Relaxed structures: AlIn2N2P

Shear strain was applied to AlIn2N2P between [11-20] and [1-100]. The strain is the decrease of the right angle between them, in hundredths of a radian. Indices refer to the conventional cell of the ordered crystal (P3m1). Only the atoms relaxed in the strained cells.

AlIn2N2P (P3m1), relaxed in r2SCAN (VASP):
{"group": "P3m1", "cell": {"a": 3.559, "c": 9.083}, "sites": [["Al", "1a", 0, 0, 0.6741], ["In", "1b", "1/3", "2/3", 0.9595], ["In", "1c", "2/3", "1/3", 0.3799], ["N", "1a", 0, 0, 0.8789], ["N", "1c", "2/3", "1/3", 0.6197], ["P", "1b", "1/3", "2/3", 0.2379]]}

AlIn2N2P (P3m1), relaxed in PBEsol (VASP):
{"group": "P3m1", "cell": {"a": 3.542, "c": 9.085}, "sites": [["Al", "1a", 0, 0, 0.6733], ["In", "1b", "1/3", "2/3", 0.9589], ["In", "1c", "2/3", "1/3", 0.3814], ["N", "1a", 0, 0, 0.8791], ["N", "1c", "2/3", "1/3", 0.6202], ["P", "1b", "1/3", "2/3", 0.2371]]}

AlIn2N2P (P3m1), +1.12% shear strain between [11-20] and [1-100], relaxed in r2SCAN (VASP):
6
Lattice="1.797 3.0926 0 1.7625 -3.0727 0 0 0 -9.0826" pbc="T T T"
In 0.011 0 -8.715
N 1.788 1.037 -7.983
Al 1.778 1.037 -6.123
N 1.774 -1.017 -5.629
In 1.777 -1.018 -3.45
P 3.55 0.02 -2.16

AlIn2N2P (P3m1), +1.12% shear strain between [11-20] and [1-100], relaxed in PBEsol (VASP):
6
Lattice="1.7881 3.0773 0 1.7538 -3.0574 0 0 0 -9.0852" pbc="T T T"
In 0.013 0 -8.712
N 1.781 1.032 -7.987
Al 1.771 1.032 -6.117
N 1.764 -1.012 -5.635
In 1.767 -1.012 -3.465
P 3.53 0.02 -2.154

AlIn2N2P (P3m1), +2.25% shear strain between [11-20] and [1-100], relaxed in r2SCAN (VASP):
6
Lattice="1.8144 3.1027 0 1.7451 -3.0626 0 0 0 -9.0826" pbc="T T T"
In 0.023 -0.001 -8.715
N 1.796 1.047 -7.983
Al 1.777 1.046 -6.123
N 1.769 -1.006 -5.628
In 1.774 -1.007 -3.45
P 3.54 0.041 -2.16

AlIn2N2P (P3m1), +2.25% shear strain between [11-20] and [1-100], relaxed in PBEsol (VASP):
6
Lattice="1.8055 3.0873 0 1.7364 -3.0474 0 0 0 -9.0852" pbc="T T T"
In 0.027 -0.001 -8.711
N 1.791 1.041 -7.987
Al 1.772 1.041 -6.118
N 1.756 -1.002 -5.635
In 1.762 -1.001 -3.466
P 3.518 0.041 -2.153

AlIn2N2P (P3m1), +3.38% shear strain between [11-20] and [1-100], relaxed in r2SCAN (VASP):
6
Lattice="1.8319 3.1127 0 1.7277 -3.0526 0 0 0 -9.0826" pbc="T T T"
In 0.035 -0.003 -8.716
N 1.806 1.055 -7.983
Al 1.775 1.054 -6.124
N 1.764 -0.994 -5.628
In 1.77 -0.995 -3.449
P 3.529 0.064 -2.16

AlIn2N2P (P3m1), +3.38% shear strain between [11-20] and [1-100], relaxed in PBEsol (VASP):
6
Lattice="1.8228 3.0973 0 1.7191 -3.0374 0 0 0 -9.0852" pbc="T T T"
In 0.039 -0.003 -8.71
N 1.8 1.05 -7.987
Al 1.772 1.05 -6.118
N 1.749 -0.99 -5.635
In 1.759 -0.99 -3.466
P 3.507 0.062 -2.153
